Relaxed structures: Ti2InN

A uniaxial stress strained Ti2InN along [11-20]. Positive strain is tensile. Indices refer to the conventional cell of the ordered crystal (P63/mmc). The atoms and the rest of the lattice relaxed, so that the only stress is the imposed one.

Ti2InN (P63/mmc), relaxed in LDA (SIESTA):
{"group": "P6_3/mmc", "cell": {"a": 3.03, "c": 13.823}, "sites": [["In", "2c", "1/3", "2/3", 0.25], ["N", "2a", 0, 0, 0], ["Ti", "4f", "1/3", "2/3", 0.5796]]}

Ti2InN (P63/mmc), -0.75% uniaxial strain along [11-20], relaxed in r2SCAN (VASP):
{"group": "Cmcm", "cell": {"a": 3.05, "b": 5.328, "c": 14.074}, "sites": [["In", "4c", 0, 0.3348, 0.25], ["N", "4a", 0, 0, 0], ["Ti", "8f", 0, 0.333, 0.5801]]}

Ti2InN (P63/mmc), -0.75% uniaxial strain along [11-20], relaxed in PBEsol (VASP):
{"group": "Cmcm", "cell": {"a": 3.03, "b": 5.294, "c": 13.933}, "sites": [["In", "4c", 0, 0.335, 0.25], ["N", "4a", 0, 0, 0], ["Ti", "8f", 0, 0.3329, 0.5795]]}

Ti2InN (P63/mmc), -1.5% uniaxial strain along [11-20], relaxed in r2SCAN (VASP):
{"group": "Cmcm", "cell": {"a": 3.027, "b": 5.333, "c": 14.108}, "sites": [["In", "4c", 0, 0.3362, 0.25], ["N", "4a", 0, 0, 0], ["Ti", "8f", 0, 0.3328, 0.5802]]}

Ti2InN (P63/mmc), -1.5% uniaxial strain along [11-20], relaxed in PBEsol (VASP):
{"group": "Cmcm", "cell": {"a": 3.008, "b": 5.301, "c": 13.967}, "sites": [["In", "4c", 0, 0.3367, 0.25], ["N", "4a", 0, 0, 0], ["Ti", "8f", 0, 0.3324, 0.5797]]}

Ti2InN (P63/mmc), -2.25% uniaxial strain along [11-20], relaxed in r2SCAN (VASP):
{"group": "Cmcm", "cell": {"a": 3.004, "b": 5.34, "c": 14.139}, "sites": [["In", "4c", 0, 0.3377, 0.25], ["N", "4a", 0, 0, 0], ["Ti", "8f", 0, 0.3326, 0.5803]]}

Ti2InN (P63/mmc), -2.25% uniaxial strain along [11-20], relaxed in PBEsol (VASP):
{"group": "Cmcm", "cell": {"a": 2.985, "b": 5.307, "c": 13.999}, "sites": [["In", "4c", 0, 0.3383, 0.25], ["N", "4a", 0, 0, 0], ["Ti", "8f", 0, 0.332, 0.5798]]}

Ti2InN (P63/mmc), -2.25% uniaxial strain along [11-20], relaxed in LDA (SIESTA):
{"group": "Cmcm", "cell": {"a": 2.962, "b": 5.269, "c": 13.923}, "sites": [["In", "4c", 0, 0.3386, 0.25], ["N", "4a", 0, 0, 0], ["Ti", "8f", 0, 0.3319, 0.58]]}

Ti2InN (P63/mmc), -2.25% uniaxial strain along [11-20], other dimensions held, relaxed in r2SCAN (VASP):
{"group": "Cmcm", "cell": {"a": 3.004, "b": 5.323, "c": 14.037}, "sites": [["In", "4c", 0, 0.3375, 0.25], ["N", "4a", 0, 0, 0], ["Ti", "8f", 0, 0.3326, 0.5806]]}

Ti2InN (P63/mmc), -2.25% uniaxial strain along [11-20], other dimensions held, relaxed in PBEsol (VASP):
{"group": "Cmcm", "cell": {"a": 2.985, "b": 5.289, "c": 13.897}, "sites": [["In", "4c", 0, 0.3379, 0.25], ["N", "4a", 0, 0, 0], ["Ti", "8f", 0, 0.3321, 0.5801]]}
